Ba4SrAu2O8 (I4/mmm)

The starting structure is a calculated one, made by putting other elements into a structure from the Materials Project or the Crystallography Open Database and relaxing it with the learned potential PET-OMat.

Structure relaxed by r2SCAN in our DFT code. Also run on that structure: G0W0@r2SCAN (VASP).

Computing times, on virtual CPUs of a shared AMD EPYC server
Method | k-points | One run
r2SCAN (our DFT code) | 5×5×5 | 76 s on 1 CPU
r2SCAN+D4 (our DFT code) | 5×5×5 | 76 s on 2 CPUs
TASK (VASP) | 5×5×5 | not given
HSE06 (our DFT code) | 3×3×3 | 94 s on 2 CPUs
Hartree-Fock+SOC (our DFT code) | 3×3×3 | 8.9 min on 6 CPUs
Hartree-Fock (VASP) | 3×3×3 | not given
G0W0@r2SCAN (VASP) | 2×2×2 | not given
evGW@r2SCAN (VASP) | 2×2×2 | not given
One run is the wall time to compute the 15-atom cell from scratch, at fixed geometry with those k-points, plus any analysis of its bands, orbitals and charges, which differs between methods.

The G0W0@r2SCAN gap is rough, as its basis and k-mesh aren't fully converged.

The crystal is tetragonal (I4/mmm). Its primitive cell in extended XYZ format, in Å:
15
Lattice="-4.277 4.277 3.4934 4.277 -4.277 3.4934 4.277 4.277 -3.4934" pbc="T T T"
O 0 2.236 1.614
O 4.277 2.041 1.879
O 6.318 0 1.614
O -2.041 4.277 1.879
O 0 6.318 1.614
O 4.277 -2.041 1.879
O 2.236 0 1.614
O 2.041 4.277 1.879
Sr 0 0 0
Ba 2.372 2.372 0
Ba 1.905 1.905 3.493
Ba 1.905 -1.905 3.493
Ba -1.905 1.905 3.493
Au 0 4.277 1.747
Au 4.277 0 1.747

At 0 K, r2SCAN finds no imaginary vibration at the zone centre, though the machine-learned potential MACE-MPA-0 finds it unstable, with imaginary vibration at the zone centre (down to 40i cm⁻¹).

Band gap (eV): r2SCAN gives 1.59, G0W0@r2SCAN gives 3.02
Formation energy (eV/atom): r2SCAN gives −2.103
Volume per atom (Å³): r2SCAN gives 17.04
Mean static permittivity: r2SCAN gives 22.2

In r2SCAN the gap is direct; the valence edge is mainly O p; the conduction edge is mainly O p and Au d. evGW@r2SCAN tends to overestimate gaps. The self-consistent evGW@r2SCAN in the program VASP gives a band gap of 3.36 eV. Hartree-Fock typically makes a semiconductor's gap 5.9 eV too wide. Hartree-Fock in the program VASP disagrees on the band gap, giving 11.02 eV. Hartree-Fock typically makes a semiconductor's gap 5.9 eV too wide. Hartree-Fock+SOC in our DFT code disagrees on the band gap, giving 10.88 eV.